Computed properties of SnGeTi2O8 (Pmmm)

This crystal was built from GeSiO4 (Pmmm; itself made from SiO2 by substitution) by replacing Si by Ti, then replacing 50% of the Ge by Sn in an ordered pattern.

PBEsol: plane-wave DFT, gave the structure
HSE06+D3(BJ): hybrid DFT, at the PBEsol geometry
MACE-MPA-0: machine-learned potential, relaxed for itself

Computing times, on virtual CPUs of a shared Intel Xeon (Granite Rapids) server
Method | k-points | One run
PBEsol | 9×4×4 | 76 s on 1 CPU
r2SCAN | 9×4×4 | 39 s on 1 CPU
HSE06+D3(BJ) | 5×2×2 | 70 s on 1 CPU
MACE-MPA-0 | n/a | under 1 s on 1 CPU
One run is the wall time to compute the 12-atom cell from scratch, at fixed geometry with those k-points, plus any analysis of its bands, orbitals and charges, which differs between methods.

Orthorhombic, Pmmm (No. 47), with a = 2.983 Å, b = 6.526 Å, c = 6.536 Å
O 2m (0, 0.295, 0), 2t (1/2, 1/2, 0.317), 2n (0, 0.198, 1/2), 2s (1/2, 0, 0.195)
Ti 1a (0, 0, 0), 1d (1/2, 0, 1/2)
Sn 1f (1/2, 1/2, 0)
Ge 1g (0, 1/2, 1/2)

Ti has 6 O at 1.92 to 1.99 Å; Sn has 6 O at 2.00 to 2.07 Å; Ge has 6 O at 1.91 to 1.97 Å.

Property | Method and value
Band gap (eV) | PBEsol gives 1.37, HSE06+D3(BJ) gives 3.05
Formation energy (eV/atom) | PBEsol gives −2.391, MACE-MPA-0 gives −2.456
Volume per atom (Å³) | PBEsol gives 10.60, MACE-MPA-0 gives 10.96
Bulk modulus (GPa) | PBEsol gives 217, MACE-MPA-0 gives 194
Harmonic-mean electron mass (m_e) | PBEsol gives 0.522
Harmonic-mean hole mass (m_e) | PBEsol gives 1.62

In PBEsol the gap is direct; the valence edge is mainly O p; the conduction edge is mainly Ti d and Ge s.

At 0 K, PBEsol finds it unstable, with imaginary vibration at the zone centre (down to 156i cm⁻¹).